Hf2TaIr (P4/mmm)

This crystal was built from Hf2TaNi (P4/mmm) by replacing Ni by Ir.

r2SCAN: meta-GGA DFT, gave the structure
HSE06: hybrid DFT, relaxed for itself

Computing times, on virtual CPUs of a shared AMD EPYC server
Method | k-points | One run
r2SCAN | 12×12×5 | 44 s on 1 CPU
r2SCAN (second run) | 12×12×5 | 30 s on 1 CPU
HSE06 | 10×10×4 | 94 s on 4 CPUs
One run is the wall time to compute the 4-atom cell from scratch, at fixed geometry with those k-points, plus any analysis of its bands, orbitals and charges, which differs between methods.

The plasma energy is the unscreened one, from the bands' slopes on the Fermi surface, which was sampled on a fine grid of its own, and not on the k-mesh. It is not the plasmon's energy, which is shifted by transitions between bands. Among metals that have been measured, Drude fits to optical data mostly come within 10% of such values for simple and noble metals. They are up to about 40% lower for transition metals and their compounds, and lower still for strongly correlated ones. The mean over directions is a root mean square, and can be far from the value in any one direction: here the values in the basal plane and along c differ by a factor of up to 1.7. Spin-orbit coupling can matter with Hf, Ir and Ta: in tests on metals with 5d elements, it lowered the plasma energy by 5% typically and 17% at most. The product ρλ of resistivity and mean free path follows from the Fermi surface alone, which was sampled on a fine grid of its own, and not on the k-mesh. It assumes one mean free path λ for all electrons, and gives neither ρ nor λ by itself. The smaller it is, the less resistivity a thin film's or wire's surfaces add. As a guide to real films it is rough: among metals that have been measured, fits to resistivity against thickness match it for some, and are larger for most, at times tenfold. The mean over directions is a harmonic one, and can be far from the value in any one direction: here the values in the basal plane and along c differ by a factor of up to 2.7. Spin-orbit coupling can matter with Hf, Ir and Ta: in tests on W and Pt, it raised ρλ by 10 to 25%. HSE06 tends to make a metal's bands too wide and its moments too large, so a GGA is often nearer to measurement.

The crystal is tetragonal (P4/mmm). Its primitive cell in JSON:
{"lattice_angstrom": [[3.2688, 0.0, 0.0], [0.0, 3.2688, 0.0], [0.0, 0.0, 6.9442]], "species": ["Ir", "Hf", "Hf", "Ta"], "fractional": [[0.5, 0.5, 0.5], [0.0, 0.0, 0.2658], [0.0, 0.0, 0.7342], [0.5, 0.5, 0.0]]}

At 0 K, r2SCAN finds no imaginary vibration at the zone centre.

Method | Formation energy (eV/atom) | Volume per atom (Å³) | Drude plasma energy (mean over directions), in eV | Resistivity times mean free path, ρλ (mean over directions), in 10⁻¹⁶ Ω m²
r2SCAN | −0.495 | 18.55 | 4.82 | 11.1
HSE06 | −0.510 | 18.65 | n/a | n/a

It has no band gap in r2SCAN, and the states at the Fermi level are mainly Hf d and Ta d. It has none in HSE06 either. The machine-learned potential MACE-MPA-0 has no result, as it relaxes the parent to another structure.